Sr4Ni2Pt6Si7Ge (I-42m)

Sr4Ni2Pt6Si7Ge was built from Sr2RhPt3Si4 (P-4m2) by replacing Rh by Ni, then replacing 12.5% of the Si by Ge in an ordered pattern.

Method
r2SCAN: meta-GGA DFT, gave the structure
HSE06: hybrid DFT, relaxed for itself
MACE-MPA-0: machine-learned potential, relaxed for itself

Computing times, on virtual CPUs of a shared AMD EPYC server
Method | k-points | One run
r2SCAN | 5×5×5 | 3.2 min on 1 CPU
r2SCAN (second run) | 5×5×5 | 1.8 min on 1 CPU
HSE06 | 5×5×5 | 3.2 min on 12 CPUs
MACE-MPA-0 | n/a | under 1 s on 1 CPU
One run is the wall time to compute the 20-atom cell from scratch, at fixed geometry with those k-points, plus any analysis of its bands, orbitals and charges, which differs between methods.

The properties listed below are for a state with no moment on Ni. HSE06 tends to make a metal's bands too wide and its moments too large, so a GGA is often nearer to measurement. The density of states is a broadened average over interpolated bands, and can be 20% or more from the value at the Fermi level itself.

Structure
data_Sr4Ni2Pt6Si7Ge
_symmetry_space_group_name_H-M 'I-42m'
_symmetry_Int_Tables_number 121
_cell_length_a 6.027
_cell_length_b 6.027
_cell_length_c 19.846
_cell_angle_alpha 90
_cell_angle_beta 90
_cell_angle_gamma 90
loop_
_atom_site_label
_atom_site_fract_x
_atom_site_fract_y
_atom_site_fract_z
Ge1 0 0 0
Si1 0 0 0.5
Si2 0 0.5 0
Si3 0.2491 0.2491 0.31
Sr1 0.2489 0.2489 0.1251
Ni1 0 0.5 0.25
Pt1 0 0 0.2496
Pt2 0.244 0.244 0.4364

Properties
Property | Method and value
Formation energy (eV/atom) | r2SCAN gives −0.857, HSE06 gives −0.856, MACE-MPA-0 gives −0.821
Volume per atom (Å³) | r2SCAN gives 18.02, HSE06 gives 17.94, MACE-MPA-0 gives 18.37
Bulk modulus (GPa) | MACE-MPA-0 gives 102
Density of states within 0.4 eV of E_F (states/eV per atom) | r2SCAN gives 0.49, HSE06 gives 0.39

It has no band gap in r2SCAN. It has none in HSE06 either.

Stability
At 0 K, MACE-MPA-0 finds no imaginary vibration in a supercell of 80 atoms. Its r2SCAN energy of mixing from Sr2NiPt3Si4 and Sr2NiPt3Ge4 in the P-4m2 structure is +4 meV/atom.